Relaxed structures: Nb2WMo3

Films of Nb2WMo3 with (010) faces were cut to different thicknesses. Each has the bulk's composition, and bare surfaces. Indices refer to the conventional cell of the ordered crystal (Cmmm). On the cubic axes of the simpler crystal in which Nb and W aren't told apart, (010) is of the type {110}. The in-plane lattice was held at the bulk's, and all atoms relaxed.

Nb2WMo3 (Cmmm), relaxed in r2SCAN+SOC:
{"group": "Cmmm", "cell": {"a": 4.525, "b": 13.565, "c": 6.397}, "sites": [["Mo", "4l", 0, 0.5, 0.2532], ["Mo", "8n", 0, 0.1679, 0.2538], ["Nb", "2a", 0, 0, 0], ["Nb", "2d", 0, 0, 0.5], ["Nb", "4i", 0, 0.3332, 0], ["W", "4j", 0, 0.3327, 0.5]]}

The (010) surface of Nb2WMo3 (Cmmm), 6.7 Å film, relaxed in r2SCAN:
12
Lattice="6.3952 0 0 0 4.5252 0 0 0 17.5188" pbc="T T F"
Nb 0 0 6.482
Mo 1.644 2.263 6.53
Mo 4.751 2.263 6.53
W 3.198 0 6.633
Mo 1.605 0 8.759
Mo 4.791 0 8.759
Nb 0 2.263 8.759
Nb 3.198 2.263 8.759
W 3.198 0 10.886
Nb 0 0 11.037
Mo 1.644 2.263 10.989
Mo 4.751 2.263 10.989

The (010) surface of Nb2WMo3 (Cmmm), 6.7 Å film, relaxed in PBEsol:
12
Lattice="6.3491 0 0 0 4.4942 0 0 0 17.5188" pbc="T T F"
Nb 0 0 6.501
W 3.175 0 6.642
Mo 1.629 2.247 6.554
Mo 4.72 2.247 6.554
Mo 1.59 0 8.759
Mo 4.759 0 8.759
Nb 0 2.247 8.759
Nb 3.175 2.247 8.759
W 3.175 0 10.877
Nb 0 0 11.017
Mo 1.629 2.247 10.965
Mo 4.72 2.247 10.965

The (010) surface of Nb2WMo3 (Cmmm), 6.7 Å film, relaxed in r2SCAN+SOC:
12
Lattice="6.3975 0 0 0 4.5252 0 0 0 17.5188" pbc="T T F"
Nb 0 0 6.48
Mo 1.645 2.263 6.53
Mo 4.752 2.263 6.53
W 3.199 0 6.631
Mo 1.603 0 8.759
Mo 4.794 0 8.759
Nb 0 2.263 8.759
Nb 3.199 2.263 8.759
W 3.199 0 10.887
Nb 0 0 11.039
Mo 1.645 2.263 10.989
Mo 4.752 2.263 10.989

The (010) surface of Nb2WMo3 (Cmmm), 13.5 Å film, relaxed in r2SCAN:
24
Lattice="6.3952 0 0 0 4.5252 0 0 0 24.2554" pbc="T T F"
Nb 0 0 6.471
Mo 1.64 2.263 6.519
Mo 4.755 2.263 6.519
W 3.198 0 6.629
Mo 1.611 0 8.728
Mo 4.784 0 8.728
Nb 0 2.263 8.706
Nb 3.198 2.263 8.756
Nb 0 0 11.002
W 3.198 0 11.026
Mo 1.621 2.263 11.014
Mo 4.774 2.263 11.014
Mo 1.621 0 13.241
Mo 4.774 0 13.241
W 3.198 2.263 13.229
Nb 0 2.263 13.253
Nb 0 0 15.549
Nb 3.198 0 15.499
Mo 1.611 2.263 15.528
Mo 4.784 2.263 15.528
W 3.198 2.263 17.626
Mo 1.64 0 17.736
Mo 4.755 0 17.736
Nb 0 2.263 17.785

The (010) surface of Nb2WMo3 (Cmmm), 13.5 Å film, relaxed in PBEsol:
24
Lattice="6.3491 0 0 0 4.4942 0 0 0 24.2554" pbc="T T F"
Nb 0 0 6.513
Mo 1.626 2.247 6.562
Mo 4.723 2.247 6.562
W 3.175 0 6.66
Nb 0 2.247 8.73
Mo 1.597 0 8.751
Mo 4.753 0 8.751
Nb 3.175 2.247 8.778
Nb 0 0 11.009
W 3.175 0 11.031
Mo 1.605 2.247 11.019
Mo 4.744 2.247 11.019
Mo 1.605 0 13.236
Mo 4.744 0 13.236
Nb 0 2.247 13.247
W 3.175 2.247 13.224
Nb 0 0 15.525
Nb 3.175 0 15.478
Mo 1.597 2.247 15.504
Mo 4.753 2.247 15.504
W 3.175 2.247 17.595
Mo 1.626 0 17.693
Mo 4.723 0 17.693
Nb 0 2.247 17.743

The (010) surface of Nb2WMo3 (Cmmm), 13.5 Å film, relaxed in r2SCAN+SOC:
24
Lattice="6.3975 0 0 0 4.5252 0 0 0 24.2554" pbc="T T F"
Nb 0 0 6.469
Mo 1.641 2.263 6.518
Mo 4.756 2.263 6.518
W 3.199 0 6.629
Mo 1.611 0 8.728
Mo 4.786 0 8.728
Nb 0 2.263 8.705
Nb 3.199 2.263 8.756
Nb 0 0 11.002
W 3.199 0 11.026
Mo 1.621 2.263 11.014
Mo 4.776 2.263 11.014
Mo 1.621 0 13.242
Mo 4.776 0 13.242
W 3.199 2.263 13.229
Nb 0 2.263 13.253
Nb 3.199 0 15.5
Mo 1.611 2.263 15.527
Mo 4.786 2.263 15.527
Nb 0 0 15.55
W 3.199 2.263 17.627
Mo 1.641 0 17.738
Mo 4.756 0 17.738
Nb 0 2.263 17.787

The (010) surface of Nb2WMo3 (Cmmm), 20.2 Å film, relaxed in r2SCAN:
36
Lattice="6.3952 0 0 0 4.5252 0 0 0 30.9919" pbc="T T F"
Nb 0 0 6.442
Mo 1.639 2.263 6.493
Mo 4.756 2.263 6.493
W 3.198 0 6.608
Mo 1.612 0 8.704
Mo 4.783 0 8.704
Nb 0 2.263 8.683
Nb 3.198 2.263 8.735
Nb 0 0 10.972
W 3.198 0 11.003
Mo 1.622 2.263 10.985
Mo 4.773 2.263 10.985
Mo 1.623 0 13.216
Mo 4.772 0 13.216
Nb 0 2.263 13.228
W 3.198 2.263 13.226
Nb 0 0 15.496
Nb 3.198 0 15.496
Mo 1.618 2.263 15.496
Mo 4.777 2.263 15.496
Mo 1.623 0 17.776
Mo 4.772 0 17.776
Nb 0 2.263 17.764
W 3.198 2.263 17.765
Nb 0 0 20.02
W 3.198 0 19.989
Mo 1.622 2.263 20.007
Mo 4.773 2.263 20.007
Mo 1.612 0 22.288
Mo 4.783 0 22.288
Nb 0 2.263 22.309
Nb 3.198 2.263 22.257
W 3.198 0 24.384
Nb 0 0 24.55
Mo 1.639 2.263 24.499
Mo 4.756 2.263 24.499

The (010) surface of Nb2WMo3 (Cmmm), 20.2 Å film, relaxed in PBEsol:
36
Lattice="6.3491 0 0 0 4.4942 0 0 0 30.9919" pbc="T T F"
Nb 0 0 6.512
Mo 1.625 2.247 6.561
Mo 4.724 2.247 6.561
W 3.175 0 6.664
Nb 0 2.247 8.732
Mo 1.597 0 8.752
Mo 4.752 0 8.752
Nb 3.175 2.247 8.781
Nb 0 0 11.002
W 3.175 0 11.031
Mo 1.607 2.247 11.013
Mo 4.742 2.247 11.013
Mo 1.607 0 13.234
Mo 4.742 0 13.234
Nb 0 2.247 13.243
W 3.175 2.247 13.242
Nb 0 0 15.496
Nb 3.175 0 15.496
Mo 1.604 2.247 15.496
Mo 4.745 2.247 15.496
Nb 0 2.247 17.749
Mo 1.607 0 17.758
Mo 4.742 0 17.758
W 3.175 2.247 17.75
Nb 0 0 19.99
W 3.175 0 19.961
Mo 1.607 2.247 19.979
Mo 4.742 2.247 19.979
Mo 1.597 0 22.239
Mo 4.752 0 22.239
Nb 3.175 2.247 22.211
Nb 0 2.247 22.26
W 3.175 0 24.328
Mo 1.625 2.247 24.431
Mo 4.724 2.247 24.431
Nb 0 0 24.479

The (010) surface of Nb2WMo3 (Cmmm), 20.2 Å film, relaxed in r2SCAN+SOC:
36
Lattice="6.3975 0 0 0 4.5252 0 0 0 30.9919" pbc="T T F"
Nb 0 0 6.442
Mo 1.64 2.263 6.493
Mo 4.757 2.263 6.493
W 3.199 0 6.608
Mo 1.612 0 8.705
Mo 4.785 0 8.705
Nb 0 2.263 8.682
Nb 3.199 2.263 8.734
Nb 0 0 10.972
W 3.199 0 11.003
Mo 1.622 2.263 10.985
Mo 4.775 2.263 10.985
Mo 1.623 0 13.217
Mo 4.774 0 13.217
Nb 0 2.263 13.227
W 3.199 2.263 13.226
Nb 0 0 15.496
Nb 3.199 0 15.496
Mo 1.619 2.263 15.496
Mo 4.779 2.263 15.496
Mo 1.623 0 17.775
Mo 4.774 0 17.775
Nb 0 2.263 17.765
W 3.199 2.263 17.766
Nb 0 0 20.02
W 3.199 0 19.989
Mo 1.622 2.263 20.006
Mo 4.775 2.263 20.006
Mo 1.612 0 22.287
Mo 4.785 0 22.287
Nb 0 2.263 22.31
Nb 3.199 2.263 22.257
W 3.199 0 24.384
Mo 1.64 2.263 24.499
Mo 4.757 2.263 24.499
Nb 0 0 24.55
